Relaxed structures: Mn3Fe3Co2Ni2

In Mn3Fe3Co2Ni2, every Ni atom was replaced by Pd or Pt. Each began in the structure of Mn3Fe3Co2Ni2, and the atoms and the lattice relaxed within its symmetry.

Mn3Fe3Co2Ni2 (P4mm), spin-polarized, relaxed in BEEF-vdW (VASP) (doubtful):
{"group": "P4mm", "cell": {"a": 2.522, "c": 17.812}, "sites": [["Co", "1b", 0.5, 0.5, 0.2003], ["Co", "1b", 0.5, 0.5, 0.5999], ["Fe", "1a", 0, 0, 0.1011], ["Fe", "1a", 0, 0, 0.3006], ["Fe", "1a", 0, 0, 0.8986], ["Mn", "1a", 0, 0, 0.503], ["Mn", "1a", 0, 0, 0.6968], ["Mn", "1b", 0.5, 0.5, 0.9999], ["Ni", "1b", 0.5, 0.5, 0.4015], ["Ni", "1b", 0.5, 0.5, 0.7984]]}

Mn3Fe3Co2Pd2 (P4mm), spin-polarized, relaxed in BEEF-vdW (VASP):
{"group": "P4mm", "cell": {"a": 2.933, "c": 15.176}, "sites": [["Co", "1b", 0.5, 0.5, 0.1925], ["Co", "1b", 0.5, 0.5, 0.6001], ["Fe", "1a", 0, 0, 0.0994], ["Fe", "1a", 0, 0, 0.2804], ["Fe", "1a", 0, 0, 0.9187], ["Mn", "1a", 0, 0, 0.5066], ["Mn", "1a", 0, 0, 0.6937], ["Mn", "1b", 0.5, 0.5, 0.0084], ["Pd", "1b", 0.5, 0.5, 0.3912], ["Pd", "1b", 0.5, 0.5, 0.8089]]}

Mn3Fe3Co2Pt2 (P4mm), spin-polarized, relaxed in BEEF-vdW (VASP) (doubtful: it relaxed to a cell whose proportions differ from the given one's by over 8%):
{"group": "P4mm", "cell": {"a": 2.945, "c": 15.077}, "sites": [["Co", "1b", 0.5, 0.5, 0.1932], ["Co", "1b", 0.5, 0.5, 0.5999], ["Fe", "1a", 0, 0, 0.1002], ["Fe", "1a", 0, 0, 0.2815], ["Fe", "1a", 0, 0, 0.9169], ["Mn", "1a", 0, 0, 0.5063], ["Mn", "1a", 0, 0, 0.6938], ["Mn", "1b", 0.5, 0.5, 0.0083], ["Pt", "1b", 0.5, 0.5, 0.3921], ["Pt", "1b", 0.5, 0.5, 0.8079]]}

Mn3Fe3Co2Pt2 (P4mm), spin-polarized, relaxed in r2SCAN (VASP) (doubtful):
{"group": "P4mm", "cell": {"a": 2.915, "c": 15.398}, "sites": [["Co", "1b", 0.5, 0.5, 0.1998], ["Co", "1b", 0.5, 0.5, 0.5976], ["Fe", "1a", 0, 0, 0.1107], ["Fe", "1a", 0, 0, 0.2876], ["Fe", "1a", 0, 0, 0.906], ["Mn", "1a", 0, 0, 0.5063], ["Mn", "1a", 0, 0, 0.6893], ["Mn", "1b", 0.5, 0.5, 0.0078], ["Pt", "1b", 0.5, 0.5, 0.3932], ["Pt", "1b", 0.5, 0.5, 0.8016]]}

Mn3Fe3Co2Pt2 (P4mm), held on the lattice of Mn3Fe3Co2Ni2, spin-polarized, relaxed in PBEsol (VASP) (doubtful):
{"group": "P4mm", "cell": {"a": 2.435, "c": 17.527}, "sites": [["Co", "1b", 0.5, 0.5, 0.1928], ["Co", "1b", 0.5, 0.5, 0.6007], ["Fe", "1a", 0, 0, 0.0997], ["Fe", "1a", 0, 0, 0.2874], ["Fe", "1a", 0, 0, 0.9131], ["Mn", "1a", 0, 0, 0.5068], ["Mn", "1a", 0, 0, 0.6948], ["Mn", "1b", 0.5, 0.5, 0.0034], ["Pt", "1b", 0.5, 0.5, 0.3989], ["Pt", "1b", 0.5, 0.5, 0.8024]]}

Mn3Fe3Co2Pt2 (P4mm), held on the lattice of Mn3Fe3Co2Ni2, spin-polarized, relaxed in BEEF-vdW (VASP) (doubtful):
{"group": "P4mm", "cell": {"a": 2.522, "c": 17.811}, "sites": [["Co", "1b", 0.5, 0.5, 0.194], ["Co", "1b", 0.5, 0.5, 0.6002], ["Fe", "1a", 0, 0, 0.1005], ["Fe", "1a", 0, 0, 0.2889], ["Fe", "1a", 0, 0, 0.9108], ["Mn", "1a", 0, 0, 0.5082], ["Mn", "1a", 0, 0, 0.6921], ["Mn", "1b", 0.5, 0.5, 0.0049], ["Pt", "1b", 0.5, 0.5, 0.3997], ["Pt", "1b", 0.5, 0.5, 0.8006]]}
